Relaxed structures: CoNiGeSi

Films of CoNiGeSi with (010) faces were cut to different thicknesses. Each has the bulk's composition, and bare surfaces. Indices refer to the conventional cell of the ordered crystal (Pmn21). The in-plane lattice was held at the bulk's, and all atoms relaxed.

The (010) surface of CoNiGeSi (Pmn21), 10.7 Å film, relaxed in PBE (GPAW):
16
Lattice="5.8757 0 0 0 3.2669 0 0 0 22.9823" pbc="T T F"
Ge 2.509 1.633 6.54
Ni 4.716 1.633 7.527
Co 1.108 0 7.623
Si 3.387 0 8.455
Si 0.447 1.633 9.137
Ni 1.82 0 10.135
Co 4.075 1.633 10.078
Ge 5.442 0 11.141
Ge 2.505 1.633 11.841
Ni 4.757 1.633 12.848
Co 1.137 0 12.904
Si 3.385 0 13.845
Si 0.449 1.633 14.527
Co 4.046 1.633 15.359
Ni 1.778 0 15.456
Ge 5.446 0 16.442
